Crystal record: LaSc3N2O3 (Cm)

LaSc3N2O3 was derived from La4N2O3 (C2/m) by replacing 75% of the La by Sc in an ordered pattern.

How was it computed?
The geometry is from HSE06 (VASP, 520 eV cutoff) under symmetry constraints. Values from r2SCAN (VASP) and the machine-learned potential MACE-MPA-0+D3(BJ) follow a separate relaxation.

Computing times, on virtual CPUs of a shared Intel Xeon server
Method | k-points | One run
HSE06 (VASP) | 4×4×4 | 33 min on 16 CPUs
r2SCAN (VASP) | 8×8×8 | 2.7 min on 8 CPUs
MACE-MPA-0+D3(BJ) | n/a | under 1 s on 1 CPU
One run is the wall time to compute the 9-atom cell from scratch, at fixed geometry with those k-points, plus any analysis of its bands, orbitals and charges, which differs between methods. Semilocal runs correct the energies, forces and stresses of HSE06 (VASP) for a coarse k-mesh, and a single run's time leaves them out.

The HSE06 k-mesh is coarse, which can put its gap about 0.1 eV off.

Where are the atoms?
{"space_group": "Cm (No. 8)", "abc_angstrom": [11.261, 3.274, 8.14], "angles": [90, 122.12, 90], "sites": [["N", "2a", 0.6402, 0, 0.3833], ["N", "2a", 0.3759, 0, 0.6355], ["O", "2a", 0.0098, 0, 0.9897], ["O", "2a", 0.7841, 0, 0.1792], ["O", "2a", 0.1865, 0, 0.8094], ["Sc", "2a", 0.7773, 0, 0.6754], ["Sc", "2a", 0.2324, 0, 0.3348], ["Sc", "2a", 0.5767, 0, 0.8618], ["La", "2a", 0.4171, 0, 0.1309]]}

What does the calculation predict?
Property | Method and value
Band gap (eV) | HSE06 gives 2.76, r2SCAN gives 1.93
Formation energy (eV/atom) | HSE06 gives −2.669, r2SCAN gives −2.796, MACE-MPA-0+D3(BJ) gives −2.711
Volume per atom (Å³) | HSE06 gives 14.12, r2SCAN gives 14.15, MACE-MPA-0+D3(BJ) gives 13.54
Bulk modulus (GPa) | MACE-MPA-0+D3(BJ) gives 112

In HSE06 the gap is indirect; the conduction edge is mainly La d and Sc d.

What is known of its stability?
At 0 K, MACE-MPA-0+D3(BJ) finds no imaginary vibration in a supercell of 72 atoms. Its HSE06 energy of mixing from La4N2O3 and Sc4N2O3 in the C2/m structure is +83 meV/atom.